Relaxed structures: TiCo2Ge

Films of TiCo2Ge with (110) faces were cut to different thicknesses. Each has the bulk's composition, and bare surfaces. The in-plane lattice was held at the bulk's, and all atoms relaxed.

TiCo2Ge (Fm-3m), spin-polarized, relaxed in PBEsol:
{"group": "Fm-3m", "cell": {"a": 5.765}, "sites": [["Co", "8c", 0.25, 0.25, 0.25], ["Ge", "4b", 0, 0, 0.5], ["Ti", "4a", 0, 0, 0]]}

The (110) surface of TiCo2Ge (Fm-3m), 4.1 Å film, spin-polarized, relaxed in PBEsol:
8
Lattice="4.0768 0 0 0 5.7655 0 0 0 15.0384" pbc="T T F"
Ge 2.038 0 6.443
Ti 2.038 2.883 6.473
Co 0 1.284 6.67
Co 0 4.481 6.67
Co 2.038 1.599 8.368
Co 2.038 4.167 8.368
Ti 0 0 8.565
Ge 0 2.883 8.595

The (110) surface of TiCo2Ge (Fm-3m), 4.1 Å film, spin-polarized, relaxed in r2SCAN (doubtful):
8
Lattice="4.1039 0 0 0 5.8038 0 0 0 15.0384" pbc="T T F"
Ge 2.052 0 6.472
Ti 2.052 2.902 6.452
Co 0 1.32 6.643
Co 0 4.483 6.643
Co 2.052 1.581 8.395
Co 2.052 4.222 8.395
Ti 0 0 8.586
Ge 0 2.902 8.566

The (110) surface of TiCo2Ge (Fm-3m), 6.1 Å film, spin-polarized, relaxed in PBEsol:
12
Lattice="4.0768 0 0 0 5.7655 0 0 0 17.0768" pbc="T T F"
Ge 2.038 0 6.43
Ti 2.038 2.883 6.481
Co 0 1.38 6.654
Co 0 4.386 6.654
Ti 0 0 8.538
Co 2.038 1.516 8.538
Ge 0 2.883 8.538
Co 2.038 4.249 8.538
Co 0 1.38 10.423
Co 0 4.386 10.423
Ge 2.038 0 10.646
Ti 2.038 2.883 10.596

The (110) surface of TiCo2Ge (Fm-3m), 6.1 Å film, spin-polarized, relaxed in r2SCAN (doubtful):
12
Lattice="4.1039 0 0 0 5.8038 0 0 0 17.0768" pbc="T T F"
Ge 2.052 0 6.433
Ti 2.052 2.902 6.473
Co 0 1.396 6.592
Co 0 4.408 6.592
Ti 0 0 8.538
Co 2.052 1.507 8.538
Ge 0 2.902 8.538
Co 2.052 4.297 8.538
Co 0 1.396 10.485
Co 0 4.408 10.485
Ge 2.052 0 10.643
Ti 2.052 2.902 10.604

The (110) surface of TiCo2Ge (Fm-3m), 8.2 Å film, spin-polarized, relaxed in PBEsol:
16
Lattice="4.0768 0 0 0 5.7655 0 0 0 19.1152" pbc="T T F"
Ge 2.038 0 6.428
Ti 2.038 2.883 6.474
Co 0 1.372 6.674
Co 0 4.393 6.674
Ti 0 0 8.549
Co 2.038 1.477 8.52
Ge 0 2.883 8.54
Co 2.038 4.289 8.52
Ge 2.038 0 10.575
Co 0 1.406 10.595
Ti 2.038 2.883 10.566
Co 0 4.36 10.595
Co 2.038 1.511 12.441
Co 2.038 4.255 12.441
Ti 0 0 12.641
Ge 0 2.883 12.688

The (110) surface of TiCo2Ge (Fm-3m), 8.2 Å film, spin-polarized, relaxed in r2SCAN (doubtful):
16
Lattice="4.1039 0 0 0 5.8038 0 0 0 19.1152" pbc="T T F"
Ge 2.052 0 6.416
Ti 2.052 2.902 6.454
Co 0 1.383 6.609
Co 0 4.421 6.609
Ti 0 0 8.549
Co 2.052 1.472 8.499
Ge 0 2.902 8.527
Co 2.052 4.332 8.499
Ge 2.052 0 10.589
Co 0 1.43 10.616
Ti 2.052 2.902 10.566
Co 0 4.374 10.616
Co 2.052 1.519 12.507
Co 2.052 4.285 12.507
Ti 0 0 12.661
Ge 0 2.902 12.699
